Relaxed structures: In4B4As3Sb5

A uniaxial stress strained In4B4As3Sb5 along [100]. Positive strain is tensile. Indices refer to the conventional cell of the ordered crystal (Pmm2). On the tetragonal axes of the simpler crystal in which As and Sb aren't told apart, [100] is of the type <100>. The atoms and the rest of the lattice relaxed, so that the only stress is the imposed one.

In4B4As3Sb5 (Pmm2), relaxed in r2SCAN (VASP):
{"group": "Pmm2", "cell": {"a": 3.967, "b": 3.984, "c": 24.121}, "sites": [["As", "1b", 0, 0.5, 0.2912], ["As", "1c", 0.5, 0, 0.2023], ["As", "1c", 0.5, 0, 0.9565], ["B", "1a", 0, 0, 0.0022], ["B", "1a", 0, 0, 0.247], ["B", "1a", 0, 0, 0.4923], ["B", "1a", 0, 0, 0.7552], ["In", "1d", 0.5, 0.5, 0.1333], ["In", "1d", 0.5, 0.5, 0.3603], ["In", "1d", 0.5, 0.5, 0.6238], ["In", "1d", 0.5, 0.5, 0.8875], ["Sb", "1b", 0, 0.5, 0.0535], ["Sb", "1b", 0, 0.5, 0.5448], ["Sb", "1b", 0, 0.5, 0.8072], ["Sb", "1c", 0.5, 0, 0.4402], ["Sb", "1c", 0.5, 0, 0.7027]]}

In4B4As3Sb5 (Pmm2), -1.5% uniaxial strain along [100], relaxed in r2SCAN (VASP):
{"group": "Pmm2", "cell": {"a": 3.908, "b": 4.003, "c": 24.218}, "sites": [["As", "1b", 0, 0.5, 0.2911], ["As", "1c", 0.5, 0, 0.2024], ["As", "1c", 0.5, 0, 0.9561], ["B", "1a", 0, 0, 0.0021], ["B", "1a", 0, 0, 0.2477], ["B", "1a", 0, 0, 0.4924], ["B", "1a", 0, 0, 0.7551], ["In", "1d", 0.5, 0.5, 0.1342], ["In", "1d", 0.5, 0.5, 0.3611], ["In", "1d", 0.5, 0.5, 0.6242], ["In", "1d", 0.5, 0.5, 0.8876], ["Sb", "1b", 0, 0.5, 0.0531], ["Sb", "1b", 0, 0.5, 0.5441], ["Sb", "1b", 0, 0.5, 0.8066], ["Sb", "1c", 0.5, 0, 0.4399], ["Sb", "1c", 0.5, 0, 0.7022]]}

In4B4As3Sb5 (Pmm2), -1.5% uniaxial strain along [100], relaxed in PBEsol (VASP):
{"group": "Pmm2", "cell": {"a": 3.859, "b": 3.988, "c": 24.243}, "sites": [["As", "1b", 0, 0.5, 0.2899], ["As", "1c", 0.5, 0, 0.2035], ["As", "1c", 0.5, 0, 0.9573], ["B", "1a", 0, 0, 0.002], ["B", "1a", 0, 0, 0.248], ["B", "1a", 0, 0, 0.4918], ["B", "1a", 0, 0, 0.7553], ["In", "1d", 0.5, 0.5, 0.1353], ["In", "1d", 0.5, 0.5, 0.3605], ["In", "1d", 0.5, 0.5, 0.6247], ["In", "1d", 0.5, 0.5, 0.8886], ["Sb", "1b", 0, 0.5, 0.0524], ["Sb", "1b", 0, 0.5, 0.5425], ["Sb", "1b", 0, 0.5, 0.8059], ["Sb", "1c", 0.5, 0, 0.4394], ["Sb", "1c", 0.5, 0, 0.7028]]}

In4B4As3Sb5 (Pmm2), -0.75% uniaxial strain along [100], relaxed in r2SCAN (VASP):
{"group": "Pmm2", "cell": {"a": 3.938, "b": 3.994, "c": 24.169}, "sites": [["As", "1b", 0, 0.5, 0.2912], ["As", "1c", 0.5, 0, 0.2024], ["As", "1c", 0.5, 0, 0.9564], ["B", "1a", 0, 0, 0.0022], ["B", "1a", 0, 0, 0.2474], ["B", "1a", 0, 0, 0.4924], ["B", "1a", 0, 0, 0.7551], ["In", "1d", 0.5, 0.5, 0.1337], ["In", "1d", 0.5, 0.5, 0.3607], ["In", "1d", 0.5, 0.5, 0.624], ["In", "1d", 0.5, 0.5, 0.8876], ["Sb", "1b", 0, 0.5, 0.0533], ["Sb", "1b", 0, 0.5, 0.5445], ["Sb", "1b", 0, 0.5, 0.8068], ["Sb", "1c", 0.5, 0, 0.4401], ["Sb", "1c", 0.5, 0, 0.7024]]}

In4B4As3Sb5 (Pmm2), -0.75% uniaxial strain along [100], relaxed in PBEsol (VASP):
{"group": "Pmm2", "cell": {"a": 3.889, "b": 3.973, "c": 24.166}, "sites": [["As", "1b", 0, 0.5, 0.29], ["As", "1c", 0.5, 0, 0.2034], ["As", "1c", 0.5, 0, 0.9573], ["B", "1a", 0, 0, 0.0018], ["B", "1a", 0, 0, 0.2477], ["B", "1a", 0, 0, 0.492], ["B", "1a", 0, 0, 0.7552], ["In", "1d", 0.5, 0.5, 0.1347], ["In", "1d", 0.5, 0.5, 0.3603], ["In", "1d", 0.5, 0.5, 0.6242], ["In", "1d", 0.5, 0.5, 0.8883], ["Sb", "1b", 0, 0.5, 0.0526], ["Sb", "1b", 0, 0.5, 0.5433], ["Sb", "1b", 0, 0.5, 0.8063], ["Sb", "1c", 0.5, 0, 0.44], ["Sb", "1c", 0.5, 0, 0.7029]]}

In4B4As3Sb5 (Pmm2), +0.75% uniaxial strain along [100], relaxed in r2SCAN (VASP):
{"group": "Pmm2", "cell": {"a": 3.975, "b": 3.997, "c": 24.069}, "sites": [["As", "1b", 0, 0.5, 0.0433], ["As", "1b", 0, 0.5, 0.7976], ["As", "1c", 0.5, 0, 0.7087], ["B", "1a", 0, 0, 0.2448], ["B", "1a", 0, 0, 0.5077], ["B", "1a", 0, 0, 0.7534], ["B", "1a", 0, 0, 0.9978], ["In", "1d", 0.5, 0.5, 0.1126], ["In", "1d", 0.5, 0.5, 0.3764], ["In", "1d", 0.5, 0.5, 0.64], ["In", "1d", 0.5, 0.5, 0.867], ["Sb", "1b", 0, 0.5, 0.2971], ["Sb", "1b", 0, 0.5, 0.5596], ["Sb", "1c", 0.5, 0, 0.1925], ["Sb", "1c", 0.5, 0, 0.455], ["Sb", "1c", 0.5, 0, 0.9464]]}

In4B4As3Sb5 (Pmm2), +0.75% uniaxial strain along [100], relaxed in PBEsol (VASP):
{"group": "Pmm2", "cell": {"a": 3.948, "b": 3.95, "c": 24.036}, "sites": [["As", "1b", 0, 0.5, 0.2902], ["As", "1c", 0.5, 0, 0.2034], ["As", "1c", 0.5, 0, 0.9575], ["B", "1a", 0, 0, 0.0017], ["B", "1a", 0, 0, 0.2468], ["B", "1a", 0, 0, 0.4921], ["B", "1a", 0, 0, 0.7553], ["In", "1d", 0.5, 0.5, 0.1338], ["In", "1d", 0.5, 0.5, 0.3596], ["In", "1d", 0.5, 0.5, 0.6237], ["In", "1d", 0.5, 0.5, 0.8878], ["Sb", "1b", 0, 0.5, 0.053], ["Sb", "1b", 0, 0.5, 0.5443], ["Sb", "1b", 0, 0.5, 0.807], ["Sb", "1c", 0.5, 0, 0.4405], ["Sb", "1c", 0.5, 0, 0.7032]]}

In4B4As3Sb5 (Pmm2), +1.5% uniaxial strain along [100], relaxed in r2SCAN (VASP):
{"group": "Pmm2", "cell": {"a": 3.967, "b": 4.027, "c": 24.015}, "sites": [["As", "1b", 0, 0.5, 0.0431], ["As", "1b", 0, 0.5, 0.7976], ["As", "1c", 0.5, 0, 0.7087], ["B", "1a", 0, 0, 0.2447], ["B", "1a", 0, 0, 0.5078], ["B", "1a", 0, 0, 0.7538], ["B", "1a", 0, 0, 0.9978], ["In", "1d", 0.5, 0.5, 0.1127], ["In", "1d", 0.5, 0.5, 0.3766], ["In", "1d", 0.5, 0.5, 0.6404], ["In", "1d", 0.5, 0.5, 0.8673], ["Sb", "1b", 0, 0.5, 0.2969], ["Sb", "1b", 0, 0.5, 0.5595], ["Sb", "1c", 0.5, 0, 0.1922], ["Sb", "1c", 0.5, 0, 0.4548], ["Sb", "1c", 0.5, 0, 0.9462]]}

In4B4As3Sb5 (Pmm2), +1.5% uniaxial strain along [100], relaxed in PBEsol (VASP):
{"group": "Pmm2", "cell": {"a": 3.94, "b": 3.977, "c": 23.981}, "sites": [["As", "1b", 0, 0.5, 0.0423], ["As", "1b", 0, 0.5, 0.7966], ["As", "1c", 0.5, 0, 0.7098], ["B", "1a", 0, 0, 0.2446], ["B", "1a", 0, 0, 0.5079], ["B", "1a", 0, 0, 0.7536], ["B", "1a", 0, 0, 0.9982], ["In", "1d", 0.5, 0.5, 0.1123], ["In", "1d", 0.5, 0.5, 0.3765], ["In", "1d", 0.5, 0.5, 0.6408], ["In", "1d", 0.5, 0.5, 0.8667], ["Sb", "1b", 0, 0.5, 0.2965], ["Sb", "1b", 0, 0.5, 0.5593], ["Sb", "1c", 0.5, 0, 0.1926], ["Sb", "1c", 0.5, 0, 0.4554], ["Sb", "1c", 0.5, 0, 0.9468]]}

In4B4As3Sb5 (Pmm2), +1.5% uniaxial strain along [100], other dimensions held, relaxed in r2SCAN (VASP):
{"group": "Pmm2", "cell": {"a": 3.983, "b": 4.027, "c": 24.118}, "sites": [["As", "1b", 0, 0.5, 0.0433], ["As", "1b", 0, 0.5, 0.7977], ["As", "1c", 0.5, 0, 0.7086], ["B", "1a", 0, 0, 0.2447], ["B", "1a", 0, 0, 0.5078], ["B", "1a", 0, 0, 0.7536], ["B", "1a", 0, 0, 0.9977], ["In", "1d", 0.5, 0.5, 0.1126], ["In", "1d", 0.5, 0.5, 0.3765], ["In", "1d", 0.5, 0.5, 0.6402], ["In", "1d", 0.5, 0.5, 0.8672], ["Sb", "1b", 0, 0.5, 0.297], ["Sb", "1b", 0, 0.5, 0.5596], ["Sb", "1c", 0.5, 0, 0.1923], ["Sb", "1c", 0.5, 0, 0.4548], ["Sb", "1c", 0.5, 0, 0.9463]]}

In4B4As3Sb5 (Pmm2), +1.5% uniaxial strain along [100], other dimensions held, relaxed in PBEsol (VASP):
{"group": "Pmm2", "cell": {"a": 3.96, "b": 3.977, "c": 24.099}, "sites": [["As", "1b", 0, 0.5, 0.0426], ["As", "1b", 0, 0.5, 0.7967], ["As", "1c", 0.5, 0, 0.7097], ["B", "1a", 0, 0, 0.2447], ["B", "1a", 0, 0, 0.5079], ["B", "1a", 0, 0, 0.7534], ["B", "1a", 0, 0, 0.9982], ["In", "1d", 0.5, 0.5, 0.1122], ["In", "1d", 0.5, 0.5, 0.3764], ["In", "1d", 0.5, 0.5, 0.6406], ["In", "1d", 0.5, 0.5, 0.8665], ["Sb", "1b", 0, 0.5, 0.2967], ["Sb", "1b", 0, 0.5, 0.5594], ["Sb", "1c", 0.5, 0, 0.1928], ["Sb", "1c", 0.5, 0, 0.4555], ["Sb", "1c", 0.5, 0, 0.9469]]}
